Monoclinic AgAuBi2O4 from first principles

AgAuBi2O4 was built from AuBiO2 (C2/m) by replacing 50% of the Au by Ag in an ordered pattern.

We optimised the atoms and lattice with plane-wave r2SCAN, keeping the symmetry. For comparison we relaxed it with the hybrid HSE06 and PBEsol.

Computing times, on virtual CPUs of a shared Intel Xeon server
Method | k-points | One run
r2SCAN | 8×8×4 | 3.6 min on 1 CPU
PBEsol | 8×8×4 | 2.6 min on 1 CPU
r2SCAN+D4 | 8×8×4 | 2.8 min on 1 CPU
DD-RSH-CAM+SOC | 5×5×3 | 5.6 min on 8 CPUs
HSE06 | 5×5×3 | 2.7 min on 2 CPUs
One run is the wall time to compute the 8-atom cell from scratch, at fixed geometry with those k-points, plus any analysis of its bands, orbitals and charges, which differs between methods. One run of DD-RSH-CAM+SOC leaves out the run for its permittivity. Semilocal runs correct the energies, forces and stresses of HSE06 for a coarse k-mesh, and a single run's time leaves them out.

Spin-orbit coupling is left out of the properties listed below, though the crystal holds Bi. The HSE06 k-mesh is coarse, which can put its gap about 0.05 eV off.

data_AgAuBi2O4
_symmetry_space_group_name_H-M 'C2/m'
_symmetry_Int_Tables_number 12
_cell_length_a 12.27
_cell_length_b 3.544
_cell_length_c 6.745
_cell_angle_alpha 90
_cell_angle_beta 98.65
_cell_angle_gamma 90
loop_
_atom_site_label
_atom_site_fract_x
_atom_site_fract_y
_atom_site_fract_z
O1 0.1664 0 0.1212
O2 0.3368 0 0.4984
Ag1 0 0 0
Au1 0 0.5 0.5
Bi1 0.2387 0 0.7392

Bi has 6 O at 2.16 to 2.85 Å.

Property | r2SCAN | HSE06 | PBEsol
Band gap (eV) | 1.50 | 2.34 | 0.87
Formation energy (eV/atom) | −0.802 | −0.675 | −0.748
Volume per atom (Å³) | 18.12 | 18.49 | 17.74
Mean static permittivity | 23.4 | n/a | 24.9
Bulk modulus (GPa) | n/a | 45 | 65
Harmonic-mean electron mass (m_e) | 0.360 | 0.382 | 0.293

In r2SCAN the gap is indirect.

At 0 K, r2SCAN finds no imaginary vibration at the zone centre, though the machine-learned potential SevenNet-0 finds a vibration that is very soft or unstable. Its r2SCAN energy of mixing from AuBiO2 and AgBiO2 in the C2/m structure is −6 meV/atom.